BaAuInAs2 (P3m1)

The starting structure is that of BaCd2As2 (P-3m1), with Cd replaced by equal parts of Au and In in one ordered arrangement.

How was it computed?
The geometry is from PBEsol (GPAW, 550 eV cutoff) under symmetry constraints. Values from the machine-learned potential MACE-MPA-0 and rev-vdW-DF2 (VASP) follow a separate relaxation.

Computing times, on virtual CPUs of a shared server
Method | k-points | One run
PBEsol (GPAW) | 7×7×4 | 52 s on 2 CPUs
rev-vdW-DF2 (VASP) | 7×7×4 | not given
r2SCAN (GPAW) | 7×7×4 | 3.1 min on 2 CPUs
HSE06 (PySCF) | 4×4×2 | not given
MACE-MPA-0 | n/a | under 1 s on 1 CPU
One run is the wall time to compute the 5-atom cell from scratch, at fixed geometry with those k-points, plus any analysis of its bands, orbitals and charges, which differs between methods.

Where are the atoms?
The crystal is trigonal (P3m1). Its primitive cell in JSON:
{"lattice_angstrom": [[0.0, 3.8549, 2.2257], [0.0, -3.8549, 2.2257], [7.8932, 0.0, 0.0]], "species": ["As", "As", "In", "Ba", "Au"], "fractional": [[0.0, 0.0, 0.705], [0.6667, 0.3333, 0.2442], [0.0, 0.0, 0.3731], [0.3333, 0.6667, 0.9761], [0.6667, 0.3333, 0.7015]]}

In has 4 As at 2.62 to 2.76 Å.

What does the calculation predict?
Property | Method and value
Formation energy (eV/atom) | PBEsol gives −0.563, MACE-MPA-0 gives −0.585
Volume per atom (Å³) | PBEsol gives 27.09, MACE-MPA-0 gives 28.51, rev-vdW-DF2 gives 28.02
Bulk modulus (GPa) | PBEsol gives 53, MACE-MPA-0 gives 42
Highest TO phonon at Γ (cm⁻¹) | PBEsol gives 201, MACE-MPA-0 gives 159

It has no band gap in PBEsol.

What is known of its stability?
At 0 K, PBEsol finds no imaginary vibration at the zone centre.